Computed properties of SiGe3S8 (C2)

SiGe3S8 was derived from SiO2 (P41212) by replacing 75% of the Si by Ge in an ordered pattern, then replacing O by S.

How was it computed?
The geometry is from PBE (Quantum ESPRESSO, 40 Ry cutoff) under symmetry constraints. Single-point runs followed with the hybrid HSE06@PBE (GPAW). Values from the machine-learned potential SevenNet-l3i5 follow a separate relaxation.

Computing times, on virtual CPUs of a shared server
Method | k-points | One run
PBE (Quantum ESPRESSO) | 4×4×3 | 3.3 min on 2 CPUs
LAK (VASP) | 4×4×3 | not given
HSE06@PBE (GPAW) | 2×2×2 | not given
SevenNet-l3i5 | n/a | under 1 s on 1 CPU
One run is the wall time to compute the 12-atom cell from scratch, at fixed geometry with those k-points, plus any analysis of its bands, orbitals and charges, which differs between methods.

The formation energy's elemental references include the S8 molecule.

Where are the atoms?
The crystal is monoclinic (C2). Its primitive cell in POSCAR format:
SiGe3S8
1.0
0.0071 -4.2338 4.1951
-0.0071 4.2338 4.1951
-8.3424 0.0001 0
S Ge Si
8 3 1
Direct
0.7949 0.7901 0.261
0.209 0.2144 0.7736
0.7901 0.7949 0.739
0.2823 0.6904 0.0084
0.2144 0.209 0.2264
0.2952 0.719 0.487
0.6904 0.2823 0.9916
0.719 0.2952 0.513
0.6734 0.6734 0.5
0.8272 0.1751 0.7541
0.1751 0.8272 0.2459
0.329 0.329 0

What does the calculation predict?
Band gap (eV): PBE gives 1.58, HSE06@PBE gives 2.60
Formation energy (eV/atom): PBE gives −0.341, SevenNet-l3i5 gives −0.350
Volume per atom (Å³): PBE gives 24.70, SevenNet-l3i5 gives 24.36
Bulk modulus (GPa): SevenNet-l3i5 gives 18

In PBE the gap is indirect; the valence edge is mainly S p; the conduction edge is mainly S p and Ge s. PBEsol in the program VASP disagrees on the volume per atom, giving 22.61 Å³.

What is known of its stability?
At 0 K, SevenNet-l3i5 finds no imaginary vibration in a supercell of 48 atoms.